Relaxed structures from a DFT study of a vacancy on Si's site in Si3N4 (P63/m)

They can include metastable forms, forms that only their symmetry keeps from distorting, and reference structures, such as a clean host or a free molecule. Many lattices were held, and may come from another functional.

A supercell with the defect (48 N and 35 Si atoms, charge -4), relaxed in r2SCAN:
83
Lattice="3.8027 -6.5864 5.8111 -7.6053 0 5.8111 -3.8027 -6.5864 -5.8111" pbc="T T T"
N -2.811 -8.73 -2.186
N -6.255 -6.428 -2.168
N -2.402 -4.591 -2.187
N -1.179 -10.936 -0.87
Si -6.197 -5.426 -0.756
Si -3.561 -9.301 -0.719
N -5.175 -8.581 -0.73
N -8.995 -6.812 -0.747
N -1.462 -6.78 -0.732
Si -1.595 -5.07 -0.748
N -4.771 -4.449 -0.694
N -1.373 -1.963 -0.731
N -7.597 -8.772 0.703
N -2.827 -8.722 0.725
N 0.02 -8.635 0.747
Si -5.998 -8.107 0.728
Si -1.342 -7.784 0.728
Si -8.98 -7.715 0.729
N -6.184 -6.382 0.725
N -2.392 -4.593 0.733
Si -3.99 -3.929 0.723
N -3.801 -2.206 0.74
Si -2.217 -1.496 0.719
Si -9.222 -5.054 2.12
Si -2.399 -11.988 2.183
Si -5.425 -11.66 2.194
N -3.851 -11.001 2.151
Si -3.568 -9.299 2.169
N -5.173 -8.565 2.183
N -8.988 -6.805 2.198
N -1.476 -6.783 2.193
Si -6.219 -5.436 2.182
Si 1.434 -5.42 2.192
Si -1.572 -5.078 2.182
N -7.573 -4.397 2.226
N -4.795 -4.435 2.177
N 0.018 -4.39 2.185
Si -7.403 -2.69 2.182
Si 0.214 -2.672 2.182
N -1.379 -1.979 2.171
N -1.164 -10.967 2.332
N -6.235 -11.212 3.638
Si -0.229 -10.524 3.565
N -7.595 -8.769 3.611
N -2.805 -8.742 3.632
Si -6.011 -8.12 3.648
Si 1.566 -8.117 3.61
Si -1.382 -7.759 3.617
Si -8.979 -7.746 3.646
N -6.167 -6.38 3.641
N 1.35 -6.412 3.609
N -2.425 -4.616 3.633
Si -4.004 -3.919 3.621
N -6.577 -2.185 3.635
N -3.801 -2.215 3.605
Si -2.212 -1.53 3.636
Si -5.176 -1.161 3.63
Si -7.839 -10.499 3.712
N -0.009 -8.792 3.684
N -3.768 -10.983 5.032
Si -5.413 -11.641 5.136
Si -3.598 -9.276 5.075
N -5.152 -8.537 5.086
N -1.444 -6.81 5.086
Si -6.199 -5.43 5.1
Si 1.41 -5.401 5.07
Si -1.605 -5.085 5.092
N -7.593 -4.393 5.099
N -4.816 -4.38 5.064
N -0.045 -4.414 5.088
Si -7.398 -2.674 5.085
N -6.125 -11.231 6.532
N -2.777 -8.787 6.538
Si -6.064 -8.125 6.542
Si -1.385 -7.758 6.533
N 1.368 -6.387 6.531
N -6.07 -6.334 6.541
N -2.457 -4.643 6.533
Si -4.016 -3.901 6.537
N -6.586 -2.164 6.536
N -5.147 -8.536 7.998
N -1.439 -6.81 7.983
N -4.8 -4.372 7.973

A supercell with the defect (120 N and 89 Si atoms, charge -4), relaxed in r2SCAN:
209
Lattice="0 -13.1728 0 -11.408 -6.5864 0 0 0 -14.5277" pbc="T T T"
N -9.946 -17.812 -13.801
N -6.577 -15.384 -13.801
N -11.386 -15.225 -13.8
Si -9.866 -14.718 -13.801
Si -5.197 -14.344 -13.801
N -2.44 -12.965 -13.801
N -9.879 -12.916 -13.801
N -6.287 -11.238 -13.801
Si -7.836 -10.479 -13.801
N -7.606 -8.771 -13.801
N -10.394 -8.75 -13.801
N -2.833 -8.714 -13.801
Si -6.001 -8.115 -13.801
Si -1.342 -7.792 -13.801
Si -8.987 -7.709 -13.801
N -6.185 -6.386 -13.801
N -2.415 -4.597 -13.801
Si -4.004 -3.918 -13.801
N -3.806 -2.202 -13.801
Si -2.221 -1.483 -13.801
Si -9.233 -18.22 -12.407
Si -10.012 -12.011 -12.361
Si -5.422 -11.666 -12.356
N -3.864 -10.997 -12.353
Si -11.206 -9.254 -12.351
Si -3.561 -9.299 -12.359
Si -7.405 -15.863 -12.346
N -8.946 -15.108 -12.339
N -5.251 -13.396 -12.348
Si -2.401 -11.976 -12.345
N -8.638 -10.948 -12.331
N -5.182 -8.58 -12.343
N -8.987 -6.804 -12.326
N -1.465 -6.779 -12.335
Si -6.231 -5.432 -12.347
Si -1.592 -5.079 -12.349
N -7.582 -4.397 -12.292
N -4.803 -4.436 -12.349
N 0 -4.386 -12.342
N -1.384 -1.967 -12.345
N -1.194 -10.924 -12.19
Si -0.236 -10.503 -10.968
N -10.025 -17.779 -10.895
N -6.576 -15.362 -10.885
Si -9.826 -14.699 -10.918
Si -5.188 -14.335 -10.898
N -9.989 -12.956 -10.897
N -2.472 -13.001 -10.877
N -6.253 -11.223 -10.886
Si -7.818 -10.488 -10.888
N -10.394 -8.76 -10.889
N -7.6 -8.781 -10.862
N -2.817 -8.724 -10.883
Si -6.003 -8.116 -10.901
Si -1.381 -7.75 -10.913
Si -8.983 -7.737 -10.897
N -6.176 -6.39 -10.888
N -2.42 -4.6 -10.885
Si -4.012 -3.924 -10.899
N -3.814 -2.213 -10.89
Si -2.229 -1.515 -10.897
N -11.406 -15.353 -10.841
Si -9.209 -18.23 -9.467
Si -10.028 -12.02 -9.451
Si -2.388 -12.004 -9.472
Si -5.383 -11.654 -9.45
Si -7.397 -15.852 -9.448
N -8.969 -15.127 -9.442
N -5.225 -13.382 -9.439
N -8.63 -10.991 -9.432
N -3.797 -10.976 -9.436
N -0.99 -11.004 -9.409
Si -11.205 -9.259 -9.446
Si -3.588 -9.26 -9.45
N -5.185 -8.571 -9.432
N -9.012 -6.792 -9.435
N -1.412 -6.79 -9.437
Si -6.227 -5.435 -9.446
Si -1.591 -5.073 -9.446
N -7.601 -4.396 -9.42
N -4.816 -4.423 -9.437
N 0 -4.39 -9.431
N -1.381 -1.974 -9.439
N -10.011 -17.781 -7.983
N -11.401 -15.366 -7.969
N -6.582 -15.355 -7.987
N -3.803 -15.367 -7.986
Si -9.813 -14.694 -7.996
Si -5.187 -14.328 -7.993
N -9.997 -12.964 -7.989
N -2.396 -12.959 -7.99
N -6.228 -11.206 -7.989
Si -7.813 -10.501 -7.99
Si -0.198 -10.505 -7.993
N -10.395 -8.758 -7.987
N -7.609 -8.784 -7.977
N -2.788 -8.752 -7.986
Si -6.015 -8.112 -7.991
Si -8.989 -7.738 -7.992
Si -1.374 -7.745 -7.995
N -6.189 -6.386 -7.986
N -2.425 -4.615 -7.987
Si -4.009 -3.911 -7.993
Si -2.213 -1.502 -7.994
Si -9.187 -18.236 -6.537
Si -7.392 -15.849 -6.537
N -8.969 -15.132 -6.537
N -5.217 -13.379 -6.537
Si -10.027 -12.019 -6.537
Si -2.404 -12.012 -6.537
Si -5.386 -11.652 -6.537
N -8.621 -11.001 -6.537
N -3.797 -10.976 -6.537
N -1.003 -10.997 -6.537
Si -11.205 -9.256 -6.537
Si -3.587 -9.259 -6.537
N -5.18 -8.563 -6.537
N -9.011 -6.792 -6.537
N -1.408 -6.792 -6.537
Si -6.217 -5.434 -6.537
Si -1.591 -5.071 -6.537
N -7.591 -4.393 -6.537
N -4.812 -4.415 -6.537
N 0 -4.388 -6.537
N -1.379 -1.965 -6.537
N -10.011 -17.781 -5.091
N -11.401 -15.366 -5.105
N -6.582 -15.355 -5.087
N -3.803 -15.367 -5.087
Si -9.813 -14.694 -5.078
Si -5.187 -14.328 -5.081
N -9.997 -12.964 -5.085
N -2.396 -12.959 -5.084
N -6.228 -11.206 -5.085
Si -7.813 -10.501 -5.084
Si -0.198 -10.505 -5.081
N -10.395 -8.758 -5.087
N -7.609 -8.784 -5.096
N -2.788 -8.752 -5.088
Si -6.015 -8.112 -5.083
Si -8.989 -7.738 -5.082
Si -1.374 -7.745 -5.079
N -6.189 -6.386 -5.088
N -2.425 -4.615 -5.088
Si -4.009 -3.911 -5.081
Si -2.213 -1.502 -5.08
N -0.99 -11.004 -3.665
N -7.602 -4.396 -3.654
Si -9.209 -18.23 -3.607
Si -7.397 -15.852 -3.626
N -8.969 -15.127 -3.633
N -5.225 -13.382 -3.635
Si -10.028 -12.02 -3.623
Si -2.388 -12.004 -3.602
Si -5.383 -11.654 -3.624
N -8.63 -10.992 -3.642
N -3.797 -10.976 -3.638
Si -11.205 -9.259 -3.628
Si -3.588 -9.26 -3.624
N -5.185 -8.571 -3.642
N -9.012 -6.792 -3.639
N -1.412 -6.79 -3.637
Si -6.227 -5.435 -3.628
Si -1.591 -5.073 -3.629
N -4.816 -4.423 -3.637
N 0 -4.39 -3.644
N -1.381 -1.974 -3.636
N -10.025 -17.779 -2.179
N -11.406 -15.353 -2.233
N -6.576 -15.362 -2.189
Si -9.826 -14.699 -2.156
Si -5.188 -14.335 -2.176
N -9.989 -12.956 -2.177
N -2.472 -13.001 -2.197
N -6.253 -11.223 -2.188
Si -7.818 -10.488 -2.186
N -10.394 -8.76 -2.186
N -7.6 -8.781 -2.211
N -2.817 -8.724 -2.191
Si -6.003 -8.116 -2.173
Si -1.381 -7.75 -2.161
Si -8.983 -7.737 -2.177
N -6.176 -6.39 -2.187
N -2.42 -4.6 -2.189
Si -4.012 -3.924 -2.175
N -3.814 -2.213 -2.184
Si -2.229 -1.514 -2.177
Si -0.236 -10.503 -2.106
N -1.194 -10.923 -0.884
N -7.582 -4.397 -0.782
Si -9.233 -18.22 -0.667
Si -7.405 -15.863 -0.728
N -8.946 -15.108 -0.735
N -5.251 -13.396 -0.726
Si -10.012 -12.011 -0.714
Si -2.401 -11.976 -0.729
Si -5.422 -11.666 -0.718
N -3.864 -10.997 -0.721
N -8.638 -10.948 -0.743
Si -11.206 -9.254 -0.723
Si -3.561 -9.299 -0.715
N -5.182 -8.58 -0.731
N -8.987 -6.804 -0.748
N -1.465 -6.779 -0.739
Si -6.231 -5.432 -0.728
Si -1.592 -5.079 -0.725
N -4.803 -4.436 -0.726
N 0 -4.386 -0.732
N -1.384 -1.967 -0.729

A supercell with the defect (48 N and 35 Si atoms, charge -4), relaxed in HSE06:
83
Lattice="3.7991 -6.5802 5.8041 -7.5982 0 5.8041 -3.7991 -6.5802 -5.8041" pbc="T T T"
N -2.812 -8.716 -2.182
N -6.254 -6.422 -2.165
N -2.407 -4.582 -2.183
N -1.196 -10.916 -0.875
Si -6.196 -5.418 -0.755
Si -3.556 -9.292 -0.717
N -5.172 -8.572 -0.728
N -8.989 -6.8 -0.745
N -1.464 -6.768 -0.729
Si -1.599 -5.059 -0.746
N -4.771 -4.443 -0.69
N -1.374 -1.958 -0.729
N -7.593 -8.76 0.702
N -2.828 -8.709 0.726
N 0.017 -8.618 0.748
Si -5.994 -8.099 0.728
Si -1.345 -7.771 0.729
Si -8.973 -7.702 0.729
N -6.181 -6.374 0.725
N -2.395 -4.584 0.734
Si -3.992 -3.92 0.724
N -3.802 -2.2 0.741
Si -2.219 -1.493 0.719
N -3.856 -10.988 2.15
Si -9.216 -5.044 2.12
Si -2.408 -11.976 2.183
Si -5.429 -11.644 2.193
Si -3.566 -9.29 2.169
N -5.17 -8.555 2.182
N -8.982 -6.794 2.197
N -1.479 -6.771 2.192
Si -6.219 -5.429 2.181
Si 1.428 -5.412 2.192
Si -1.576 -5.067 2.182
N -7.57 -4.389 2.226
N -4.797 -4.427 2.176
N 0.014 -4.382 2.184
Si -7.398 -2.685 2.181
Si 0.212 -2.666 2.18
N -1.381 -1.974 2.17
N -1.181 -10.948 2.339
N -6.238 -11.198 3.636
Si -0.238 -10.509 3.565
N -7.591 -8.757 3.607
N -2.807 -8.728 3.63
Si -6.008 -8.11 3.645
Si 1.561 -8.109 3.607
Si -8.973 -7.734 3.644
Si -1.384 -7.747 3.614
N -6.165 -6.372 3.638
N 1.344 -6.404 3.606
N -2.43 -4.608 3.63
Si -4.007 -3.91 3.618
N -6.573 -2.18 3.633
N -3.802 -2.209 3.601
Si -2.213 -1.528 3.633
Si -5.173 -1.155 3.627
Si -7.841 -10.484 3.707
N -0.013 -8.78 3.683
N -3.768 -10.969 5.026
Si -5.41 -11.625 5.13
Si -3.597 -9.264 5.07
N -5.149 -8.525 5.082
N -1.449 -6.799 5.081
Si -6.2 -5.422 5.095
Si 1.398 -5.394 5.064
Si -1.612 -5.075 5.088
N -7.591 -4.385 5.095
N -4.819 -4.371 5.059
N -0.053 -4.407 5.084
Si -7.393 -2.668 5.08
N -6.121 -11.219 6.526
N -2.777 -8.776 6.532
Si -6.06 -8.113 6.536
Si -1.387 -7.746 6.527
N 1.362 -6.379 6.525
N -6.068 -6.323 6.535
N -2.463 -4.636 6.526
Si -4.019 -3.892 6.53
N -6.582 -2.158 6.529
N -5.144 -8.524 7.99
N -1.443 -6.799 7.975
N -4.801 -4.363 7.964

A supercell with the defect (48 N and 35 Si atoms, charge -4), relaxed in PBEsol:
83
Lattice="3.8129 -6.6042 5.8211 -7.6259 0 5.8211 -3.8129 -6.6042 -5.8211" pbc="T T T"
N -2.814 -8.74 -2.191
N -6.275 -6.453 -2.174
N -2.423 -4.593 -2.192
N -1.219 -10.929 -0.86
Si -6.223 -5.445 -0.759
Si -3.552 -9.332 -0.72
N -5.182 -8.615 -0.731
N -9.019 -6.813 -0.747
N -1.46 -6.786 -0.728
Si -1.609 -5.07 -0.748
N -4.795 -4.46 -0.697
N -1.372 -1.973 -0.731
N -7.62 -8.791 0.703
N -2.833 -8.732 0.728
Si -6.008 -8.14 0.729
Si -1.341 -7.798 0.732
Si -8.997 -7.722 0.731
N -6.205 -6.406 0.724
N -2.409 -4.595 0.736
Si -4.016 -3.934 0.726
N -3.815 -2.209 0.744
Si -2.223 -1.508 0.721
N 0.014 -8.68 0.753
Si -9.255 -5.052 2.123
Si -2.421 -12.024 2.189
Si -5.456 -11.678 2.2
N -3.872 -11.032 2.155
Si -3.563 -9.33 2.175
N -5.181 -8.598 2.189
N -9.01 -6.807 2.203
N -1.475 -6.79 2.196
Si -6.249 -5.458 2.186
Si 1.428 -5.438 2.2
Si -1.583 -5.078 2.188
N -7.6 -4.407 2.232
N -4.825 -4.446 2.181
N 0.015 -4.398 2.192
Si -7.414 -2.696 2.187
Si 0.224 -2.676 2.186
N -1.38 -1.991 2.175
N -1.2 -10.966 2.329
N -6.271 -11.233 3.65
Si -0.248 -10.545 3.571
N -7.618 -8.788 3.615
N -2.809 -8.755 3.642
Si 1.572 -8.147 3.618
Si -1.381 -7.767 3.625
N -6.19 -6.404 3.648
N 1.352 -6.434 3.622
N -2.446 -4.619 3.64
Si -4.033 -3.924 3.627
N -6.587 -2.187 3.643
N -3.814 -2.217 3.611
Si -2.215 -1.545 3.644
Si -5.184 -1.152 3.638
Si -7.881 -10.517 3.723
N -0.012 -8.812 3.698
Si -6.024 -8.15 3.654
Si -8.998 -7.753 3.654
N -3.784 -11.01 5.04
Si -5.436 -11.656 5.148
Si -3.601 -9.299 5.086
N -5.164 -8.563 5.099
N -1.451 -6.816 5.096
Si -6.23 -5.451 5.111
Si 1.4 -5.418 5.081
Si -1.624 -5.086 5.103
N -7.62 -4.402 5.11
N -4.848 -4.388 5.075
N -0.055 -4.427 5.1
Si -7.409 -2.68 5.095
N -6.168 -11.24 6.545
Si -1.385 -7.767 6.546
N 1.367 -6.41 6.544
N -2.481 -4.648 6.546
Si -4.046 -3.904 6.549
N -6.595 -2.164 6.548
N -2.777 -8.808 6.551
Si -6.083 -8.157 6.556
N -6.095 -6.359 6.556
N -5.157 -8.561 8.013
N -1.447 -6.816 7.998
N -4.829 -4.377 7.992
